Relaxed structures: BaCaTi2O6

Biaxial strain was applied to BaCaTi2O6 in the (001) plane. Positive strain is tensile. Indices refer to the conventional cell of the ordered crystal (P4mm). The atoms and the rest of the lattice relaxed, so that the only stress is the imposed one.

BaCaTi2O6 (P4mm), -3% biaxial strain in the (001) plane, relaxed in PBE (Quantum ESPRESSO):
{"group": "P4mm", "cell": {"a": 3.774, "c": 9.454}, "sites": [["Ba", "1b", 0.5, 0.5, 0.8262], ["Ca", "1b", 0.5, 0.5, 0.3444], ["O", "1a", 0, 0, 0.2711], ["O", "1a", 0, 0, 0.7347], ["O", "2c", 0, 0.5, 0.0297], ["O", "2c", 0, 0.5, 0.4979], ["Ti", "1a", 0, 0, 0.0831], ["Ti", "1a", 0, 0, 0.5453]]}

BaCaTi2O6 (P4mm), -1.5% biaxial strain in the (001) plane, relaxed in PBE (Quantum ESPRESSO):
{"group": "P4mm", "cell": {"a": 3.833, "c": 9.053}, "sites": [["Ba", "1b", 0.5, 0.5, 0.8185], ["Ca", "1b", 0.5, 0.5, 0.3393], ["O", "1a", 0, 0, 0.2759], ["O", "1a", 0, 0, 0.7397], ["O", "2c", 0, 0.5, 0.0323], ["O", "2c", 0, 0.5, 0.5002], ["Ti", "1a", 0, 0, 0.0802], ["Ti", "1a", 0, 0, 0.5415]]}

BaCaTi2O6 (P4mm), +1.5% biaxial strain in the (001) plane, relaxed in PBE (Quantum ESPRESSO):
{"group": "P4mm", "cell": {"a": 3.95, "c": 8.191}, "sites": [["Ba", "1b", 0.5, 0.5, 0.7995], ["Ca", "1b", 0.5, 0.5, 0.3153], ["O", "1a", 0, 0, 0.281], ["O", "1a", 0, 0, 0.7634], ["O", "2c", 0, 0.5, 0.0388], ["O", "2c", 0, 0.5, 0.5105], ["Ti", "1a", 0, 0, 0.0633], ["Ti", "1a", 0, 0, 0.5389]]}

BaCaTi2O6 (P4mm), +3% biaxial strain in the (001) plane, relaxed in PBE (Quantum ESPRESSO):
{"group": "P4mm", "cell": {"a": 4.008, "c": 7.959}, "sites": [["Ba", "1b", 0.5, 0.5, 0.7944], ["Ca", "1b", 0.5, 0.5, 0.3046], ["O", "1a", 0, 0, 0.2822], ["O", "1a", 0, 0, 0.7722], ["O", "2c", 0, 0.5, 0.0423], ["O", "2c", 0, 0.5, 0.5145], ["Ti", "1a", 0, 0, 0.056], ["Ti", "1a", 0, 0, 0.5371]]}

BaCaTi2O6 (P4mm), +3% biaxial strain in the (001) plane, other dimensions held, relaxed in PBE (Quantum ESPRESSO):
{"group": "P4mm", "cell": {"a": 4.008, "c": 8.62}, "sites": [["Ba", "1b", 0.5, 0.5, 0.8137], ["Ca", "1b", 0.5, 0.5, 0.3375], ["O", "1a", 0, 0, 0.2768], ["O", "1a", 0, 0, 0.7457], ["O", "2c", 0, 0.5, 0.0342], ["O", "2c", 0, 0.5, 0.5035], ["Ti", "1a", 0, 0, 0.0727], ["Ti", "1a", 0, 0, 0.538]]}
